Relaxed structures: Ge2BiSb3Te8

In Ge2BiSb3Te8, every Sb atom was replaced by Sc or In. Each began in the structure of Ge2BiSb3Te8, and the atoms and the lattice relaxed within its symmetry.

Ge2BiSc3Te8 (Pm), relaxed in r2SCAN+rVV10 (VASP):
{"group": "Pm", "cell": {"a": 7.211, "b": 4.134, "c": 14.466, "beta": 99.45}, "sites": [["Bi", "1b", 0.9309, 0.5, 0.289], ["Ge", "1a", 0.571, 0, 0.7135], ["Ge", "1b", 0.0648, 0.5, 0.7126], ["Sc", "1a", 0.425, 0, 0.2564], ["Sc", "1a", 0.9997, 0, 0.9996], ["Sc", "1b", 0.4995, 0.5, 0.9987], ["Te", "1a", 0.1655, 0, 0.396], ["Te", "1a", 0.2928, 0, 0.8881], ["Te", "1a", 0.7044, 0, 0.1249], ["Te", "1a", 0.8664, 0, 0.6102], ["Te", "1b", 0.2134, 0.5, 0.128], ["Te", "1b", 0.3686, 0.5, 0.6133], ["Te", "1b", 0.601, 0.5, 0.3813], ["Te", "1b", 0.7969, 0.5, 0.8884]]}

Ge2BiSc3Te8 (Pm), relaxed in rev-vdW-DF2 (VASP):
{"group": "Pm", "cell": {"a": 7.206, "b": 4.13, "c": 14.298, "beta": 99.54}, "sites": [["Bi", "1b", 0.9312, 0.5, 0.292], ["Ge", "1a", 0.5729, 0, 0.7133], ["Ge", "1b", 0.0654, 0.5, 0.7122], ["Sc", "1a", 0.4246, 0, 0.2571], ["Sc", "1a", 0.9998, 0, 0.9996], ["Sc", "1b", 0.4989, 0.5, 0.999], ["Te", "1a", 0.1702, 0, 0.4008], ["Te", "1a", 0.292, 0, 0.8859], ["Te", "1a", 0.7051, 0, 0.1252], ["Te", "1a", 0.8661, 0, 0.6062], ["Te", "1b", 0.2117, 0.5, 0.1281], ["Te", "1b", 0.3688, 0.5, 0.6098], ["Te", "1b", 0.5981, 0.5, 0.385], ["Te", "1b", 0.7952, 0.5, 0.8859]]}

Ge2BiIn3Te8 (Pm), relaxed in r2SCAN+rVV10 (VASP):
{"group": "Pm", "cell": {"a": 7.349, "b": 4.234, "c": 14.021, "beta": 100.1}, "sites": [["Bi", "1b", 0.9257, 0.5, 0.2793], ["Ge", "1a", 0.5728, 0, 0.7195], ["Ge", "1b", 0.0723, 0.5, 0.7192], ["In", "1a", 0.4255, 0, 0.2738], ["In", "1a", 0.9974, 0, 0.9937], ["In", "1b", 0.4964, 0.5, 0.988], ["Te", "1a", 0.1421, 0, 0.4001], ["Te", "1a", 0.289, 0, 0.8745], ["Te", "1a", 0.7, 0, 0.1224], ["Te", "1a", 0.8718, 0, 0.6179], ["Te", "1b", 0.2199, 0.5, 0.1264], ["Te", "1b", 0.3712, 0.5, 0.6174], ["Te", "1b", 0.622, 0.5, 0.3923], ["Te", "1b", 0.7938, 0.5, 0.8757]]}

Ge2BiIn3Te8 (Pm), relaxed in rev-vdW-DF2 (VASP):
{"group": "Pm", "cell": {"a": 7.405, "b": 4.268, "c": 13.796, "beta": 100.42}, "sites": [["Bi", "1b", 0.9272, 0.5, 0.283], ["Ge", "1a", 0.572, 0, 0.7163], ["Ge", "1b", 0.0707, 0.5, 0.7154], ["In", "1a", 0.4272, 0, 0.2799], ["In", "1a", 0.9979, 0, 0.9942], ["In", "1b", 0.4966, 0.5, 0.9872], ["Te", "1a", 0.1432, 0, 0.4086], ["Te", "1a", 0.287, 0, 0.8696], ["Te", "1a", 0.7006, 0, 0.1243], ["Te", "1a", 0.8688, 0, 0.6104], ["Te", "1b", 0.2203, 0.5, 0.1284], ["Te", "1b", 0.369, 0.5, 0.6105], ["Te", "1b", 0.6268, 0.5, 0.4012], ["Te", "1b", 0.7928, 0.5, 0.871]]}
